Relaxed structures: LaRhNiSnAs

One point defect at a time was put into LaRhNiSnAs: As vacancy; As-on-Rh antisite; B interstitial. The perfect cell has 30 atoms. Its lattice was held, and the atoms relaxed.

LaRhNiSnAs (P4/nmm), relaxed in r2SCAN:
{"group": "P4/nmm", "origin": 2, "cell": {"a": 4.322, "c": 10.353}, "sites": [["As", "2c", 0.25, 0.25, 0.1132], ["La", "2c", 0.25, 0.25, 0.7784], ["Ni", "2a", 0.25, 0.75, 0], ["Rh", "2c", 0.25, 0.25, 0.3497], ["Sn", "2b", 0.25, 0.75, 0.5]]}

A neutral As vacancy in LaRhNiSnAs (P4/nmm), 30-atom cell, relaxed in r2SCAN:
{"group": "Cmm2", "cell": {"a": 6.112, "b": 18.335, "c": 10.353}, "sites": [["As", "2b", 0, 0.5, 0.1014], ["As", "4e", 0, 0.1663, 0.1077], ["As", "4e", 0, 0.3341, 0.8854], ["La", "2a", 0, 0, 0.2153], ["La", "2b", 0, 0.5, 0.7829], ["La", "4e", 0, 0.1667, 0.7769], ["La", "4e", 0, 0.3335, 0.2087], ["Ni", "4c", 0.25, 0.25, 0.9978], ["Ni", "8f", 0.2101, 0.0709, 0.9857], ["Rh", "2a", 0, 0, 0.7937], ["Rh", "2b", 0, 0.5, 0.3427], ["Rh", "4e", 0, 0.164, 0.3463], ["Rh", "4e", 0, 0.3359, 0.6459], ["Sn", "4c", 0.25, 0.25, 0.4948], ["Sn", "8f", 0.245, 0.0808, 0.5016]]}

A neutral As vacancy in LaRhNiSnAs (P4/nmm), 30-atom cell, relaxed in PBEsol:
{"group": "Cmm2", "cell": {"a": 6.052, "b": 18.157, "c": 10.291}, "sites": [["As", "2b", 0, 0.5, 0.1005], ["As", "4e", 0, 0.1657, 0.1068], ["As", "4e", 0, 0.3358, 0.8883], ["La", "2a", 0, 0, 0.2158], ["La", "2b", 0, 0.5, 0.7809], ["La", "4e", 0, 0.1675, 0.7766], ["La", "4e", 0, 0.3335, 0.2096], ["Ni", "4c", 0.25, 0.25, 0.9983], ["Ni", "8f", 0.2129, 0.072, 0.9837], ["Rh", "2a", 0, 0, 0.793], ["Rh", "2b", 0, 0.5, 0.3409], ["Rh", "4e", 0, 0.1638, 0.3441], ["Rh", "4e", 0, 0.3356, 0.6494], ["Sn", "4c", 0.25, 0.25, 0.4948], ["Sn", "8f", 0.2445, 0.0807, 0.5027]]}

A neutral As-on-Rh antisite in LaRhNiSnAs (P4/nmm), 30-atom cell, relaxed in r2SCAN:
{"group": "Cmm2", "cell": {"a": 6.112, "b": 18.335, "c": 10.353}, "sites": [["As", "2a", 0, 0, 0.6776], ["As", "2a", 0, 0, 0.9196], ["As", "2b", 0, 0.5, 0.1228], ["As", "4e", 0, 0.1645, 0.1101], ["As", "4e", 0, 0.3319, 0.882], ["La", "2a", 0, 0, 0.2272], ["La", "2b", 0, 0.5, 0.7731], ["La", "4e", 0, 0.1664, 0.7788], ["La", "4e", 0, 0.3287, 0.2156], ["Ni", "4c", 0.25, 0.25, 0.9949], ["Ni", "8f", 0.2254, 0.4175, 0.0015], ["Rh", "2b", 0, 0.5, 0.3573], ["Rh", "4e", 0, 0.1669, 0.3468], ["Rh", "4e", 0, 0.3368, 0.6457], ["Sn", "4c", 0.25, 0.25, 0.5006], ["Sn", "8f", 0.2497, 0.4142, 0.4918]]}

A neutral As-on-Rh antisite in LaRhNiSnAs (P4/nmm), 30-atom cell, relaxed in PBEsol:
{"group": "Cmm2", "cell": {"a": 6.052, "b": 18.157, "c": 10.291}, "sites": [["As", "2a", 0, 0, 0.6803], ["As", "2a", 0, 0, 0.9213], ["As", "2b", 0, 0.5, 0.1206], ["As", "4e", 0, 0.1646, 0.1094], ["As", "4e", 0, 0.331, 0.8814], ["La", "2a", 0, 0, 0.2269], ["La", "2b", 0, 0.5, 0.7751], ["La", "4e", 0, 0.166, 0.7778], ["La", "4e", 0, 0.3292, 0.2169], ["Ni", "4c", 0.25, 0.25, 0.9953], ["Ni", "8f", 0.2262, 0.4156, 0.0016], ["Rh", "2b", 0, 0.5, 0.354], ["Rh", "4e", 0, 0.1672, 0.3448], ["Rh", "4e", 0, 0.3369, 0.647], ["Sn", "4c", 0.25, 0.25, 0.5005], ["Sn", "8f", 0.2493, 0.0851, 0.4924]]}

A neutral B interstitial in LaRhNiSnAs (P4/nmm), 30-atom cell, relaxed in r2SCAN:
31
Lattice="4.3216 4.3216 0 -8.6432 4.3216 0 0 0 10.3529" pbc="T T T"
Ni 0 0 0.009
As -4.322 2.161 1.115
As 0.011 2.206 1.116
As -4.333 6.437 1.116
La -6.516 4.108 2.137
La 2.194 4.536 2.137
La -2.161 4.322 2.342
B 2.161 2.161 3.349
Rh -4.322 2.161 3.567
Rh 0.264 2.189 3.607
Rh -4.586 6.454 3.607
Sn 0 0 5.139
Sn -2.1 2.178 5.066
Sn -2.221 6.465 5.066
Sn -4.384 4.281 5.168
Sn 0.062 4.362 5.168
Sn 2.161 2.161 5.664
Rh -2.161 4.322 6.609
Rh -6.527 4.159 6.794
Rh 2.206 4.485 6.794
La -4.322 2.161 8.013
La -0.022 2.142 8.123
La -4.299 6.501 8.123
As -2.161 4.322 9.047
As -6.444 4.287 9.216
As 2.122 4.356 9.216
Ni 2.161 2.161 10.302
Ni -2.16 2.324 10.334
Ni -4.206 4.313 10.328
Ni -0.116 4.33 10.328
Ni -2.162 6.32 10.334

A neutral B interstitial in LaRhNiSnAs (P4/nmm), 30-atom cell, relaxed in PBEsol:
31
Lattice="4.2796 4.2796 0 -8.5593 4.2796 0 0 0 10.2911" pbc="T T T"
Ni 0 0 0.014
As -4.28 2.14 1.099
As 0.026 2.181 1.122
As -4.305 6.378 1.122
La -6.452 4.056 2.141
La 2.172 4.503 2.141
La -2.14 4.28 2.3
B 2.14 2.14 3.268
Rh -4.28 2.14 3.522
Rh 0.233 2.173 3.58
Rh -4.512 6.386 3.58
Sn -2.084 2.17 5.037
Sn -2.195 6.389 5.037
Sn 0 0 5.105
Sn -4.337 4.233 5.144
Sn 0.058 4.326 5.144
Sn 2.14 2.14 5.599
Rh -2.14 4.28 6.613
Rh -6.467 4.116 6.763
Rh 2.188 4.443 6.763
La -4.28 2.14 7.981
La -0.018 2.132 8.06
La -4.261 6.427 8.06
As -2.14 4.28 9.027
As -6.392 4.255 9.163
As 2.113 4.305 9.163
Ni 2.14 2.14 10.26
Ni -2.123 2.251 10.261
Ni -4.201 4.283 10.267
Ni -0.079 4.276 10.267
Ni -2.157 6.309 10.261
